Crystal record: Co2In2O5 (P63/mmc)

The starting structure is that of Zn2InGaO5 (P63/mmc), with Zn replaced by Co, and Ga replaced by In.

Method
VASP relaxed the atoms and the lattice in PBE+U, with PBE PAW potentials (O, Co, In_d), a 520 eV cutoff, Gaussian smearing of 0.05 eV, U = 3.32 eV on Co d and 8×8×1 k-points along the computed cell's own vectors. r2SCAN was run once at that geometry, with no U, from the same starting spins. The spins are collinear and spin–orbit coupling is left out, so no moment has an orbital part. An atom's moment is the part within a sphere round it, so the atoms' moments needn't add up to the cell's. In a test, such moments on V to Ni lay typically 0.2 to 0.4 μB from measured ordered moments. In a test, a search of spin orders like the one below ended with antiparallel spins for three in four known antiferromagnets, and with parallel ones for seven in eight ferromagnets.

Computing times, on virtual CPUs of a shared server
Method | k-points | Work | Runs | Total CPU time
PBE+U (VASP) | 8×8×1 | 1 cell of 18 atoms, relaxed | 6 | 51 min
r2SCAN (VASP) | 8×8×1 | 1 cell of 18 atoms, fixed geometry | 1 | 29 min
A total includes any relaxation, mostly from another method's geometry, and further runs for band edges, spin states, other properties or references, whose cells and meshes can differ.

The PBE+U formation energy is against the pure elements, each relaxed by the same method but with no U on Co. It includes the fitted corrections of Wang et al. (2021) that the Materials Project uses: −0.687 eV for each O and −1.638 eV for each Co. In a test on known compounds, such values lay typically 0.05 eV per atom from measured enthalpies, and over 0.18 in one case of ten. It doesn't show whether the crystal is stable against other compounds.

Structure
The crystal is hexagonal (P63/mmc). Its 18-atom cell in POSCAR format:
Co2In2O5
1.0
3.4969 0 0
-1.7485 3.0284 0
0 0 22.7449
O Co In
10 4 4
Direct
0.3333 0.6667 0.5452
0 0 0.6538
0.3333 0.6667 0.75
0 0 0.8462
0.3333 0.6667 0.9548
0.6667 0.3333 0.0452
0 0 0.1538
0.6667 0.3333 0.25
0 0 0.3462
0.6667 0.3333 0.4548
0.3333 0.6667 0.6318
0.3333 0.6667 0.8682
0.6667 0.3333 0.1318
0.6667 0.3333 0.3682
0 0 0.75
0 0 0.25
0 0 0.5
0 0 0

Spin moments in μB, in the same order of atoms:
PBE+U: 0.04 0.10 0.00 −0.10 −0.04 0.04 0.10 0.00 −0.10 −0.04 2.72 −2.72 2.72 −2.72 0.00 0.00 0.00 0.00
r2SCAN: 0.05 0.15 0.00 −0.15 −0.05 0.05 0.15 0.00 −0.15 −0.05 2.67 −2.67 2.67 −2.67 0.00 0.00 0.00 0.00

Results
Net spin moment of the 18-atom cell: PBE+U gives 0.00 μB, r2SCAN gives 0.01 μB
Formation energy: PBE+U gives −1.607 eV/atom
Volume: PBE+U gives 13.38 Å³ per atom

In PBE+U the state given has antiparallel spins that cancel, and a gap at the computed k-points. Its spins started with sizes of 4 μB on Co. The crystal was first relaxed from a start with parallel spins, and two other patterns of signs were then tried at that geometry. The lower lay 3 meV per atom of Co below the first state, so it was relaxed in its turn and is the one given. The first had parallel spins, with a net moment of 12.00 μB for this cell. So small a difference leaves the true order open. The relaxation kept the symmetry of the atoms and their starting spins. Any distortions of under 0.02 Å were then averaged out.